Relaxed structures from a DFT study of interstitial K in Al2O3 (R-3c)

They can include metastable forms and reference structures, such as a clean host or a free molecule. Learned potentials proposed many of the starting structures, and made any amorphous part.

A periodic cell (Al32KO48, charge +1), relaxed in r2SCAN:
81
Lattice="-4.7595 -8.2436 0 -9.5189 0 0 -4.7595 -2.7479 -8.6638" pbc="T T T"
Al -14.298 -8.243 -8.431
Al -11.888 -4.108 -8.432
Al -7.153 -4.089 -8.43
Al -9.525 -8.227 -8.259
O -13.52 -6.735 -7.671
O -6.236 -5.514 -7.669
O -13.579 -4.193 -7.665
O -13.38 -9.588 -7.562
O -15.947 -8.374 -7.601
O -10.951 -5.47 -7.6
O -8.777 -4.21 -7.561
O -11.182 -2.641 -7.562
O -6.444 -2.593 -7.602
O -8.603 -9.615 -7.528
O -11.188 -8.334 -7.531
O -8.787 -6.734 -7.529
Al -11.88 -6.828 -6.751
Al -4.805 -2.726 -6.752
Al -7.133 -6.89 -6.749
Al -9.526 -2.732 -6.742
Al -14.287 -5.486 -6.585
Al -16.68 -9.623 -6.245
Al -11.917 -9.579 -6.247
Al -9.501 -5.482 -6.246
O -15.191 -6.992 -5.598
O -12.518 -5.525 -5.582
O -5.626 -3.93 -5.596
O -15.045 -9.757 -5.41
O -10.26 -9.699 -5.399
O -12.647 -8.081 -5.384
O -7.885 -8.129 -5.399
O -10.431 -6.857 -5.401
O -7.835 -5.601 -5.38
O -10.206 -4 -5.41
O -12.855 -2.764 -5.382
O -8.092 -2.684 -5.411
Al -14.306 -8.317 -4.601
Al -9.528 -8.227 -4.569
Al -11.819 -4.08 -4.596
Al -7.218 -4.041 -4.6
K -4.78 -5.472 -4.325
Al -11.84 -6.912 -4.058
Al -9.528 -2.73 -4.084
Al -4.743 -2.64 -4.053
Al -7.241 -6.881 -4.047
O -6.199 -8.195 -3.27
O -11.216 -5.358 -3.268
O -8.62 -4.101 -3.252
O -6.403 -2.882 -3.271
O -11.167 -2.83 -3.251
O -8.792 -1.26 -3.252
O -10.964 -8.273 -3.242
O -8.852 -6.96 -3.238
O -4.01 -1.202 -3.241
O -13.436 -7.024 -3.066
O -6.538 -5.446 -3.055
O -3.851 -3.969 -3.059
Al -9.554 -5.476 -2.404
Al -7.136 -1.381 -2.407
Al -2.373 -1.337 -2.406
Al -4.765 -5.483 -2.067
Al -14.248 -8.234 -1.903
Al -9.527 -8.227 -1.908
Al -11.918 -4.069 -1.898
Al -7.171 -4.135 -1.899
O -12.61 -8.365 -1.052
O -7.87 -8.32 -1.09
O -10.277 -6.75 -1.089
O -8.105 -5.489 -1.051
O -10.265 -4.226 -1.121
O -7.864 -2.625 -1.123
O -3.108 -2.585 -1.052
O -5.674 -1.373 -1.09
O -10.451 -1.344 -1.122
O -5.473 -6.771 -0.984
O -12.816 -5.448 -0.983
O -5.529 -4.225 -0.984
Al -9.527 -2.732 -0.393
Al -11.9 -6.872 -0.219
Al -7.165 -6.851 -0.221
Al -4.755 -2.718 -0.219

A periodic cell (Al32KO48, charge -1), relaxed in r2SCAN:
81
Lattice="-4.7595 -8.2436 0 -9.5189 0 0 -4.7595 -2.7479 -8.6638" pbc="T T T"
Al -14.294 -8.258 -8.46
Al -11.881 -4.134 -8.384
Al -9.53 -8.24 -8.287
Al -7.057 -4.117 -8.294
O -6.257 -5.789 -7.888
O -13.486 -6.801 -7.663
O -13.542 -4.251 -7.668
O -6.45 -2.472 -7.673
O -13.399 -9.584 -7.581
O -15.935 -8.421 -7.581
O -11.195 -8.292 -7.554
O -10.92 -5.468 -7.558
O -8.611 -9.633 -7.511
O -8.788 -6.757 -7.516
O -8.722 -4.221 -7.505
O -11.198 -2.652 -7.518
Al -7.158 -6.965 -6.742
Al -11.86 -6.821 -6.736
Al -14.374 -5.605 -6.705
Al -4.834 -2.775 -6.714
Al -9.526 -2.721 -6.733
Al -11.916 -9.531 -6.298
O -5.918 -4.21 -6.308
Al -16.707 -9.675 -6.206
Al -9.481 -5.49 -6.213
O -15.199 -6.996 -5.581
O -12.453 -5.58 -5.511
O -15.048 -9.747 -5.386
O -10.29 -9.658 -5.439
O -7.878 -8.161 -5.38
O -12.647 -8.087 -5.388
O -10.399 -6.873 -5.39
O -7.83 -5.639 -5.364
O -10.194 -3.994 -5.385
O -12.896 -2.83 -5.394
O -8.102 -2.626 -5.446
Al -7.029 -3.953 -4.882
Al -14.303 -8.276 -4.584
Al -9.527 -8.252 -4.55
K -4.856 -5.221 -4.517
Al -11.832 -4.071 -4.548
Al -11.863 -6.859 -4.09
Al -9.483 -2.732 -4.071
Al -7.203 -6.847 -4.015
Al -4.995 -2.679 -3.891
O -6.218 -8.222 -3.251
O -11.168 -5.361 -3.262
O -8.555 -4.077 -3.256
O -10.99 -8.207 -3.209
O -13.515 -6.958 -3.17
O -8.831 -6.963 -3.233
O -11.152 -2.818 -3.236
O -8.805 -1.223 -3.224
O -4.055 -1.219 -3.226
O -6.435 -5.54 -2.959
O -3.796 -4.047 -3.018
O -6.355 -2.649 -2.793
Al -9.5 -5.455 -2.437
Al -2.416 -1.347 -2.369
Al -7.192 -1.249 -2.299
Al -4.743 -5.486 -2.126
Al -7.121 -4.076 -1.954
Al -14.3 -8.204 -1.914
Al -9.528 -8.21 -1.884
Al -11.907 -4.088 -1.868
O -10.225 -4.255 -1.178
O -7.868 -8.305 -1.106
O -10.275 -6.74 -1.073
O -8.089 -5.474 -1.076
O -3.121 -2.574 -1.057
O -10.455 -1.337 -1.091
O -12.651 -8.317 -1.044
O -5.437 -6.765 -0.978
O -12.791 -5.477 -0.975
O -5.484 -4.237 -0.952
O -7.885 -2.606 -1.038
O -5.646 -1.247 -0.918
Al -9.533 -2.756 -0.443
Al -7.16 -6.83 -0.272
Al -11.897 -6.877 -0.183
Al -4.744 -2.704 -0.208

A periodic cell (Al32KO48, charge -3), relaxed in r2SCAN:
81
Lattice="-4.7595 -8.2436 0 -9.5189 0 0 -4.7595 -2.7479 -8.6638" pbc="T T T"
Al -14.288 -8.222 -8.429
Al -11.907 -4.131 -8.42
Al -9.529 -8.267 -8.269
Al -7.09 -4.131 -8.245
O -15.758 -5.907 -8.01
O -13.648 -4.222 -7.95
O -11.193 -10.658 -7.653
O -13.398 -9.565 -7.567
O -15.937 -8.433 -7.559
O -13.502 -6.757 -7.611
O -10.973 -5.465 -7.556
O -8.608 -9.657 -7.481
O -11.2 -8.25 -7.54
O -8.804 -6.748 -7.533
O -8.822 -4.211 -7.542
O -11.21 -2.67 -7.517
Al -14.46 -5.397 -6.785
Al -7.162 -6.938 -6.743
Al -11.911 -6.79 -6.68
Al -9.537 -2.704 -6.719
Al -4.893 -2.932 -6.638
O -6.421 -4.343 -6.547
Al -11.895 -9.509 -6.279
Al -16.696 -9.639 -6.182
Al -9.525 -5.489 -6.204
O -15.289 -7.021 -5.517
O -15.006 -9.721 -5.39
O -10.312 -9.57 -5.378
O -12.655 -8.067 -5.376
O -7.898 -8.148 -5.38
O -10.37 -6.887 -5.379
O -12.296 -5.592 -5.351
O -10.177 -3.976 -5.363
O -8.109 -2.602 -5.438
O -7.945 -5.684 -5.318
O -12.651 -2.633 -5.158
Al -7.072 -3.994 -4.955
Al -14.303 -8.256 -4.574
Al -9.505 -8.223 -4.52
K -4.851 -5.266 -4.531
Al -11.809 -4.061 -4.489
Al -11.832 -6.836 -4.055
Al -9.465 -2.727 -4.067
Al -4.896 -2.674 -4.098
Al -7.182 -6.851 -4.043
O -8.545 -4.082 -3.254
O -10.973 -8.189 -3.184
O -6.213 -8.232 -3.239
O -13.499 -6.977 -3.153
O -8.803 -6.973 -3.197
O -11.118 -5.373 -3.189
O -8.779 -1.227 -3.223
O -4.052 -1.201 -3.196
O -11.076 -2.835 -3.148
O -3.751 -4.065 -3.038
O -6.442 -5.574 -2.929
O -6.292 -2.685 -2.94
Al -9.458 -5.465 -2.418
Al -2.415 -1.354 -2.363
Al -7.134 -1.292 -2.342
Al -4.733 -5.493 -2.158
Al -7.081 -4.088 -2.019
Al -14.283 -8.217 -1.905
Al -9.518 -8.218 -1.87
Al -11.881 -4.096 -1.844
O -10.174 -4.293 -1.186
O -12.612 -8.317 -1.08
O -7.874 -8.305 -1.067
O -8.069 -5.468 -1.057
O -7.849 -2.64 -1.122
O -3.146 -2.58 -1.061
O -10.491 -1.334 -1.127
O -10.254 -6.764 -1.027
O -5.421 -6.766 -0.97
O -12.783 -5.482 -0.964
O -5.476 -4.236 -0.978
O -5.67 -1.286 -0.96
Al -9.524 -2.755 -0.518
Al -7.153 -6.821 -0.254
Al -11.896 -6.888 -0.161
Al -4.762 -2.716 -0.209

A periodic cell (Al32KO48, charge -2, atomic moments summing to 0.8 μB), relaxed in r2SCAN:
81
Lattice="-4.7595 -8.2436 0 -9.5189 0 0 -4.7595 -2.7479 -8.6638" pbc="T T T"
Al -14.307 -8.258 -8.461
Al -11.898 -4.127 -8.386
Al -9.558 -8.238 -8.302
Al -7.039 -4.11 -8.199
O -6.313 -5.852 -7.925
O -11.203 -10.648 -7.689
O -13.509 -6.791 -7.724
O -13.596 -4.203 -7.739
O -13.408 -9.574 -7.573
O -15.947 -8.432 -7.575
O -11.221 -8.24 -7.553
O -10.946 -5.458 -7.551
O -8.626 -9.638 -7.522
O -8.816 -6.756 -7.531
O -8.749 -4.216 -7.512
O -11.196 -2.657 -7.52
Al -14.479 -5.573 -6.787
Al -7.205 -6.992 -6.726
Al -11.936 -6.769 -6.692
Al -4.863 -2.787 -6.684
Al -9.52 -2.719 -6.717
O -6.102 -4.194 -6.425
Al -11.916 -9.501 -6.299
Al -16.707 -9.686 -6.21
Al -9.516 -5.499 -6.192
O -15.342 -7.063 -5.484
O -15.04 -9.746 -5.383
O -10.299 -9.657 -5.437
O -7.915 -8.208 -5.391
O -12.665 -8.061 -5.389
O -10.343 -6.924 -5.381
O -7.871 -5.648 -5.365
O -10.159 -3.968 -5.364
O -12.862 -2.829 -5.394
O -8.077 -2.612 -5.431
O -12.189 -5.569 -5.337
Al -7.002 -3.976 -4.873
Al -14.311 -8.268 -4.567
K -4.746 -5.299 -4.569
Al -9.517 -8.278 -4.54
Al -11.794 -4.054 -4.495
Al -11.806 -6.833 -4.059
Al -9.455 -2.723 -4.071
Al -7.177 -6.861 -4.047
Al -4.948 -2.718 -3.928
O -8.542 -4.075 -3.257
O -10.974 -8.213 -3.199
O -6.221 -8.233 -3.215
O -13.494 -6.982 -3.153
O -8.805 -6.98 -3.221
O -11.119 -5.36 -3.172
O -11.116 -2.803 -3.215
O -8.797 -1.222 -3.217
O -4.05 -1.238 -3.22
O -6.449 -5.509 -3.016
O -3.745 -4.025 -3.038
O -6.38 -2.666 -2.888
Al -9.463 -5.462 -2.429
Al -2.415 -1.35 -2.334
Al -7.174 -1.258 -2.308
Al -4.745 -5.467 -2.187
Al -7.111 -4.076 -1.973
Al -14.3 -8.199 -1.904
Al -9.522 -8.215 -1.882
Al -11.889 -4.094 -1.846
O -10.201 -4.259 -1.176
O -12.641 -8.315 -1.053
O -7.879 -8.303 -1.09
O -10.269 -6.756 -1.052
O -8.079 -5.477 -1.093
O -7.867 -2.603 -1.064
O -3.131 -2.578 -1.061
O -10.461 -1.335 -1.076
O -5.452 -6.736 -1.005
O -12.803 -5.473 -0.979
O -5.485 -4.217 -0.99
O -5.662 -1.271 -0.946
Al -9.518 -2.756 -0.473
Al -7.168 -6.82 -0.281
Al -11.911 -6.874 -0.182
Al -4.742 -2.701 -0.199

A periodic cell (Al32KO48, atomic moments summing to 1 μB), relaxed in r2SCAN:
81
Lattice="-4.7595 -8.2436 0 -9.5189 0 0 -4.7595 -2.7479 -8.6638" pbc="T T T"
Al -14.298 -8.241 -8.426
Al -11.889 -4.109 -8.426
Al -7.153 -4.089 -8.425
Al -9.527 -8.228 -8.28
O -13.378 -9.595 -7.57
O -8.603 -9.612 -7.555
O -15.95 -8.368 -7.603
O -11.187 -8.335 -7.555
O -13.527 -6.739 -7.64
O -8.79 -6.735 -7.555
O -10.952 -5.477 -7.603
O -6.239 -5.507 -7.64
O -13.574 -4.191 -7.64
O -8.785 -4.208 -7.569
O -11.177 -2.635 -7.57
O -6.437 -2.592 -7.603
Al -7.15 -6.89 -6.735
Al -11.875 -6.838 -6.734
Al -9.527 -2.732 -6.733
Al -4.797 -2.712 -6.734
Al -14.288 -5.479 -6.557
Al -16.671 -9.612 -6.247
Al -11.914 -9.592 -6.246
Al -9.516 -5.478 -6.246
O -15.3 -7.081 -5.504
O -12.391 -5.558 -5.504
O -5.649 -3.803 -5.505
O -15.033 -9.753 -5.409
O -10.261 -9.659 -5.411
O -7.922 -8.151 -5.412
O -12.64 -8.101 -5.419
O -10.397 -6.877 -5.412
O -7.861 -5.598 -5.418
O -10.214 -3.991 -5.409
O -12.841 -2.743 -5.419
O -8.093 -2.697 -5.409
Al -14.281 -8.307 -4.566
Al -9.527 -8.228 -4.559
Al -11.841 -4.061 -4.565
Al -7.219 -4.071 -4.565
K -4.767 -5.479 -4.326
Al -11.834 -6.889 -4.086
Al -7.213 -6.898 -4.086
Al -9.527 -2.732 -4.092
Al -4.771 -2.652 -4.086
O -10.96 -8.263 -3.242
O -6.213 -8.217 -3.234
O -8.84 -6.968 -3.243
O -11.193 -5.361 -3.233
O -8.656 -4.083 -3.24
O -6.413 -2.859 -3.233
O -11.131 -2.809 -3.24
O -8.792 -1.301 -3.24
O -4.021 -1.206 -3.242
O -13.405 -7.157 -3.147
O -6.661 -5.402 -3.148
O -3.753 -3.877 -3.148
Al -9.538 -5.481 -2.405
Al -7.14 -1.368 -2.405
Al -2.383 -1.347 -2.405
Al -4.767 -5.482 -2.091
Al -14.256 -8.248 -1.918
Al -9.527 -8.227 -1.918
Al -11.904 -4.069 -1.917
Al -7.179 -4.122 -1.917
O -7.877 -8.326 -1.082
O -10.269 -6.752 -1.083
O -10.263 -4.225 -1.096
O -7.866 -2.625 -1.097
O -5.675 -1.365 -1.082
O -10.451 -1.347 -1.096
O -12.617 -8.367 -1.049
O -5.481 -6.771 -1.011
O -12.814 -5.452 -1.011
O -8.102 -5.482 -1.049
O -5.527 -4.22 -1.011
O -3.103 -2.592 -1.049
Al -9.527 -2.732 -0.372
Al -11.901 -6.871 -0.226
Al -7.166 -6.851 -0.226
Al -4.756 -2.718 -0.226

A periodic cell (Al76KO114, charge +1), relaxed in r2SCAN:
191
Lattice="7.1392 9.6176 4.3319 11.8987 -1.3739 -4.3319 -4.7595 10.9915 -4.3319" pbc="T T T"
O 7.868 8.136 -7.582
O 5.492 9.733 -7.577
O 8.081 11.009 -7.601
Al 7.144 9.62 -6.737
Al 9.521 13.737 -6.393
Al 7.141 6.88 -6.26
Al 4.753 10.985 -6.251
Al 9.547 10.965 -6.229
O 8.795 4.233 -5.418
O 6.227 5.502 -5.423
O 10.948 5.53 -5.426
O 4.045 6.769 -5.419
O 8.781 6.765 -5.416
O 1.652 8.365 -5.414
O 6.412 8.36 -5.413
O 11.17 8.353 -5.416
O 3.836 9.619 -5.41
O 8.598 9.615 -5.418
O 1.647 10.881 -5.413
O 6.416 10.884 -5.424
O 11.184 10.856 -5.372
O 4.031 12.47 -5.409
O 6.189 13.739 -5.37
O 8.809 12.443 -5.318
O 10.998 13.77 -5.318
O 8.754 15.002 -5.319
Al 7.146 4.121 -4.582
Al 11.822 4.185 -4.599
Al -0.002 8.249 -4.583
Al 4.763 8.249 -4.572
Al 9.521 8.242 -4.573
Al 2.405 12.346 -4.572
Al 7.12 12.355 -4.548
Al 11.918 12.353 -4.548
Al 9.521 16.509 -4.549
Al 11.805 1.338 -4.062
Al 4.78 5.505 -4.114
Al 9.494 5.515 -4.091
Al -2.383 9.587 -4.091
Al 2.379 9.619 -4.09
Al 7.137 9.611 -4.091
Al 11.902 9.612 -4.081
Al 4.754 13.739 -4.08
Al 11.903 17.866 -4.08
Al 9.52 13.739 -3.927
O 5.709 4.122 -3.29
O 10.421 4.136 -3.253
O 3.092 5.415 -3.343
O 7.867 5.39 -3.253
O 12.634 5.357 -3.269
O 0.716 7.006 -3.292
O 10.252 6.979 -3.25
O -1.462 8.24 -3.253
O 8.064 8.242 -3.253
O -1.652 11.079 -3.253
O 15.009 15.228 -3.253
O 8.051 -0.006 -3.247
O 10.203 1.254 -3.237
O 7.87 2.858 -3.248
O 5.484 6.977 -3.239
O 3.302 8.245 -3.245
O 12.823 8.239 -3.245
O 0.729 9.509 -3.248
O 5.488 9.5 -3.25
O 10.248 9.496 -3.25
O 3.118 11.095 -3.247
O 7.855 11.091 -3.243
O 12.639 11.098 -3.24
O 0.951 12.333 -3.238
O 5.673 12.358 -3.239
O 10.454 12.352 -3.212
O 3.105 13.628 -3.245
O 7.851 13.624 -3.212
O 12.645 13.622 -3.243
O 5.48 15.229 -3.249
O 10.254 15.241 -3.212
O 8.058 16.504 -3.243
O 12.83 16.492 -3.249
O 10.247 17.76 -3.24
O 12.505 2.787 -3.065
O -1.531 13.56 -3.071
Al 4.798 2.757 -2.434
Al 9.506 2.75 -2.392
Al -2.387 6.873 -2.411
Al 2.352 6.894 -2.435
Al 7.146 6.876 -2.411
Al 11.9 6.864 -2.406
Al 0.005 10.98 -2.393
Al 4.758 10.98 -2.403
Al 9.512 10.966 -2.412
Al 14.288 10.995 -2.403
Al 2.376 15.115 -2.405
Al 7.122 15.132 -2.411
Al 11.925 15.119 -2.411
Al 9.511 19.241 -2.403
Al 2.38 4.117 -2.27
Al 4.76 0.004 -1.926
Al 7.152 4.12 -1.938
Al 11.862 4.11 -1.896
Al 4.755 8.24 -1.926
Al 9.528 8.236 -1.929
Al -0.004 8.256 -1.939
Al 14.278 8.252 -1.92
Al 11.917 12.346 -1.92
Al 2.389 12.363 -1.92
Al 7.114 12.359 -1.919
Al 16.663 12.363 -1.925
Al 0.011 16.524 -1.896
Al 4.75 16.483 -1.928
Al 9.527 16.511 -1.92
O 1.462 2.609 -1.266
O 4.151 4.075 -1.257
O 1.529 5.677 -1.265
O 4.027 1.509 -1.064
O 6.239 2.733 -1.079
O -0.703 4.001 -1.061
O 8.788 4.011 -1.083
O 6.453 5.615 -1.093
O 11.168 5.608 -1.086
O 3.818 6.851 -1.062
O 8.608 6.873 -1.084
O 13.358 6.862 -1.092
O 6.408 8.129 -1.086
O 11.175 8.128 -1.082
O 15.924 8.134 -1.078
O 1.653 8.157 -1.078
O 4.032 9.724 -1.081
O 8.792 9.717 -1.091
O 13.553 9.73 -1.079
O 1.463 10.995 -1.078
O 6.209 10.986 -1.081
O 10.981 10.973 -1.089
O 15.74 10.994 -1.081
O 8.785 12.236 -1.119
O 13.558 12.248 -1.081
O 4.031 12.251 -1.078
O 1.646 13.853 -1.091
O 6.394 13.856 -1.088
O 11.188 13.854 -1.12
O 3.833 15.111 -1.081
O 8.586 15.126 -1.119
O 1.654 16.377 -1.085
O 6.4 16.38 -1.091
O 4.03 17.961 -1.084
O 6.216 19.238 -1.086
O 15.944 5.631 -1.039
Al 9.52 13.739 -0.404
Al 2.366 1.278 -0.267
Al 4.851 5.53 -0.264
Al 7.136 9.612 -0.25
Al 9.517 5.495 -0.241
Al 2.384 9.649 -0.24
Al 11.903 9.611 -0.241
Al 16.629 9.605 -0.24
Al 4.754 13.739 -0.24
Al 2.381 17.863 -0.241
K 2.373 4.125 0.001
Al 7.168 6.881 0.241
Al 11.896 6.874 0.241
Al 4.759 10.989 0.242
Al 9.518 10.969 0.217
Al 14.281 10.991 0.242
Al 2.387 15.114 0.242
Al 7.122 15.125 0.218
Al 4.835 2.688 0.265
Al 2.396 6.967 0.267
O 7.854 10.855 1.041
O 10.287 12.474 0.986
O 8.042 13.707 0.987
O 5.466 4.241 1.064
O 8.059 5.493 1.082
O 5.512 6.769 1.08
O 10.246 6.756 1.079
O 3.124 8.396 1.095
O 7.874 8.352 1.079
O 12.624 8.357 1.082
O 5.68 9.616 1.085
O 10.44 9.623 1.092
O 3.111 10.891 1.085
O 12.631 10.878 1.086
O 5.487 12.475 1.088
O 3.308 13.741 1.083
O 5.496 15 1.093
O 3.304 5.634 1.263
Al 9.521 8.234 1.92
Al 4.769 8.253 1.94
Al 7.131 12.328 1.898
Al 7.132 9.607 2.394
O 6.22 8.245 3.249
O 8.776 9.465 3.239
O 6.39 11.093 3.255

A periodic cell (Al32KO48, charge +1), relaxed in HSE06:
81
Lattice="-4.7595 -8.2436 0 -9.5189 0 0 -4.7595 -2.7479 -8.6638" pbc="T T T"
Al -14.298 -8.244 -8.432
Al -11.887 -4.108 -8.433
Al -7.155 -4.088 -8.432
Al -9.526 -8.227 -8.25
O -13.52 -6.734 -7.677
O -6.236 -5.515 -7.677
O -13.579 -4.192 -7.673
O -13.379 -9.588 -7.561
O -15.947 -8.375 -7.599
O -10.948 -5.47 -7.599
O -8.778 -4.211 -7.56
O -11.183 -2.639 -7.561
O -6.445 -2.592 -7.601
O -8.602 -9.617 -7.526
O -11.19 -8.334 -7.527
O -8.787 -6.731 -7.527
Al -7.132 -6.89 -6.748
Al -11.882 -6.825 -6.75
Al -9.527 -2.732 -6.741
Al -4.806 -2.729 -6.75
Al -14.287 -5.485 -6.599
Al -16.682 -9.624 -6.243
Al -11.918 -9.578 -6.244
Al -9.5 -5.482 -6.243
O -15.193 -6.988 -5.599
O -12.523 -5.525 -5.585
O -5.622 -3.934 -5.598
O -15.043 -9.756 -5.409
O -10.259 -9.701 -5.399
O -12.648 -8.081 -5.384
O -7.885 -8.127 -5.397
O -10.434 -6.857 -5.399
O -7.835 -5.601 -5.38
O -10.207 -3.999 -5.409
O -12.855 -2.764 -5.381
O -8.093 -2.686 -5.41
Al -14.307 -8.313 -4.6
Al -9.528 -8.228 -4.571
Al -11.821 -4.082 -4.596
Al -7.214 -4.042 -4.599
K -4.776 -5.473 -4.326
Al -11.844 -6.912 -4.056
Al -9.528 -2.73 -4.081
Al -4.745 -2.643 -4.052
Al -7.236 -6.878 -4.048
O -6.199 -8.196 -3.271
O -11.216 -5.358 -3.269
O -8.619 -4.102 -3.254
O -6.404 -2.881 -3.27
O -11.168 -2.831 -3.252
O -8.794 -1.258 -3.253
O -10.964 -8.271 -3.243
O -8.849 -6.961 -3.241
O -4.011 -1.203 -3.242
O -13.437 -7.021 -3.062
O -6.533 -5.445 -3.054
O -3.852 -3.972 -3.059
Al -9.553 -5.477 -2.408
Al -7.135 -1.381 -2.409
Al -2.373 -1.336 -2.408
Al -4.765 -5.482 -2.053
Al -14.248 -8.233 -1.904
Al -9.528 -8.227 -1.91
Al -11.921 -4.07 -1.901
Al -7.17 -4.137 -1.901
O -12.609 -8.367 -1.052
O -7.871 -8.321 -1.091
O -10.276 -6.749 -1.09
O -8.107 -5.49 -1.051
O -10.266 -4.228 -1.124
O -7.862 -2.626 -1.126
O -3.107 -2.585 -1.052
O -5.674 -1.372 -1.091
O -10.452 -1.343 -1.125
O -5.472 -6.771 -0.977
O -12.816 -5.446 -0.976
O -5.53 -4.226 -0.976
Al -9.526 -2.732 -0.401
Al -11.898 -6.872 -0.219
Al -7.166 -6.852 -0.22
Al -4.756 -2.716 -0.219

A periodic cell (Al32KO48, net moment 1 μB), relaxed in HSE06:
81
Lattice="-4.7595 -8.2436 0 -9.5189 0 0 -4.7595 -2.7479 -8.6638" pbc="T T T"
Al -14.293 -8.252 -8.435
Al -11.882 -4.101 -8.434
Al -7.163 -4.088 -8.434
Al -9.526 -8.228 -8.293
O -13.496 -6.748 -7.703
O -6.257 -5.53 -7.704
O -13.582 -4.164 -7.702
O -13.376 -9.593 -7.563
O -8.604 -9.618 -7.551
O -15.945 -8.37 -7.602
O -11.19 -8.332 -7.551
O -8.784 -6.733 -7.55
O -10.952 -5.472 -7.602
O -8.782 -4.21 -7.562
O -11.179 -2.635 -7.563
O -6.44 -2.597 -7.601
Al -7.143 -6.9 -6.721
Al -11.866 -6.83 -6.72
Al -14.284 -5.484 -6.705
Al -9.526 -2.733 -6.726
Al -4.808 -2.713 -6.72
Al -16.681 -9.621 -6.237
Al -11.914 -9.58 -6.237
Al -9.503 -5.484 -6.237
O -15.344 -7.138 -5.452
O -12.32 -5.572 -5.45
O -15.043 -9.77 -5.4
O -10.264 -9.634 -5.41
O -7.938 -8.166 -5.41
O -12.651 -8.089 -5.399
O -10.375 -6.885 -5.41
O -7.841 -5.595 -5.399
O -10.195 -3.993 -5.4
O -5.676 -3.729 -5.448
O -12.847 -2.761 -5.399
O -8.103 -2.68 -5.4
Al -14.302 -8.321 -4.568
Al -9.526 -8.228 -4.557
Al -11.819 -4.074 -4.566
Al -7.22 -4.045 -4.565
K -14.288 -5.477 -4.43
Al -11.832 -6.869 -4.081
Al -7.197 -6.91 -4.081
Al -9.527 -2.732 -4.085
Al -4.792 -2.659 -4.081
O -10.966 -8.245 -3.235
O -6.215 -8.229 -3.214
O -8.821 -6.972 -3.235
O -11.18 -5.358 -3.213
O -8.63 -4.092 -3.241
O -11.152 -2.827 -3.24
O -6.424 -2.849 -3.211
O -8.797 -1.274 -3.24
O -4.033 -1.221 -3.235
O -13.446 -7.061 -3.109
O -6.559 -5.413 -3.108
O -3.813 -3.961 -3.11
Al -9.528 -5.488 -2.406
Al -7.139 -1.356 -2.405
Al -2.393 -1.352 -2.405
Al -4.766 -5.481 -2.139
Al -14.263 -8.23 -1.91
Al -9.527 -8.228 -1.914
Al -11.916 -4.085 -1.909
Al -7.16 -4.125 -1.909
O -12.61 -8.358 -1.063
O -7.88 -8.328 -1.077
O -10.265 -6.754 -1.077
O -8.096 -5.494 -1.063
O -10.261 -4.236 -1.116
O -7.859 -2.619 -1.116
O -3.114 -2.592 -1.063
O -5.676 -1.361 -1.076
O -10.459 -1.344 -1.116
O -5.479 -6.758 -1.008
O -12.824 -5.458 -1.007
O -5.516 -4.228 -1.007
Al -9.527 -2.732 -0.454
Al -11.901 -6.868 -0.22
Al -7.16 -6.852 -0.22
Al -4.758 -2.722 -0.22

A periodic cell (Al32KO48, charge -1), relaxed in HSE06:
81
Lattice="-4.7595 -8.2436 0 -9.5189 0 0 -4.7595 -2.7479 -8.6638" pbc="T T T"
Al -14.295 -8.261 -8.461
Al -11.882 -4.135 -8.384
Al -9.53 -8.237 -8.28
Al -7.059 -4.118 -8.303
O -6.257 -5.788 -7.897
O -13.485 -6.801 -7.67
O -13.543 -4.255 -7.675
O -6.45 -2.474 -7.672
O -13.399 -9.585 -7.583
O -15.936 -8.421 -7.58
O -11.198 -8.291 -7.551
O -10.918 -5.468 -7.556
O -8.61 -9.633 -7.51
O -8.787 -6.754 -7.513
O -8.718 -4.223 -7.502
O -11.199 -2.651 -7.516
Al -7.156 -6.967 -6.74
Al -11.861 -6.818 -6.732
Al -14.382 -5.607 -6.723
Al -4.827 -2.776 -6.717
Al -9.527 -2.72 -6.731
Al -11.917 -9.529 -6.297
O -5.906 -4.206 -6.303
Al -16.709 -9.678 -6.204
Al -9.479 -5.492 -6.209
O -15.196 -6.992 -5.585
O -12.447 -5.581 -5.503
O -15.047 -9.747 -5.384
O -10.291 -9.662 -5.441
O -7.875 -8.161 -5.378
O -12.646 -8.087 -5.389
O -10.396 -6.876 -5.389
O -7.825 -5.635 -5.366
O -10.194 -3.993 -5.385
O -12.893 -2.836 -5.403
O -8.103 -2.627 -5.449
Al -7.027 -3.952 -4.887
Al -14.303 -8.274 -4.585
Al -9.525 -8.255 -4.555
K -4.848 -5.223 -4.512
Al -11.831 -4.071 -4.548
Al -11.863 -6.856 -4.09
Al -9.483 -2.735 -4.066
Al -7.201 -6.84 -4.012
Al -5.008 -2.68 -3.892
O -6.219 -8.22 -3.254
O -11.169 -5.359 -3.259
O -10.988 -8.205 -3.211
O -13.518 -6.956 -3.169
O -8.828 -6.963 -3.235
O -8.565 -4.077 -3.246
O -11.156 -2.82 -3.236
O -8.807 -1.222 -3.226
O -4.058 -1.219 -3.229
O -6.428 -5.54 -2.955
O -3.799 -4.052 -3.011
O -6.35 -2.644 -2.781
Al -9.502 -5.455 -2.438
Al -2.417 -1.347 -2.373
Al -7.193 -1.244 -2.298
Al -4.746 -5.487 -2.115
Al -7.121 -4.076 -1.964
Al -14.301 -8.202 -1.919
Al -9.529 -8.21 -1.886
Al -11.91 -4.091 -1.869
O -10.227 -4.259 -1.179
O -7.869 -8.309 -1.106
O -10.275 -6.743 -1.073
O -8.092 -5.475 -1.076
O -3.122 -2.573 -1.06
O -10.458 -1.335 -1.094
O -12.652 -8.316 -1.045
O -5.437 -6.768 -0.971
O -12.794 -5.477 -0.968
O -7.883 -2.608 -1.04
O -5.485 -4.238 -0.944
O -5.646 -1.243 -0.91
Al -9.532 -2.756 -0.459
Al -7.162 -6.833 -0.274
Al -11.896 -6.875 -0.181
Al -4.745 -2.701 -0.207
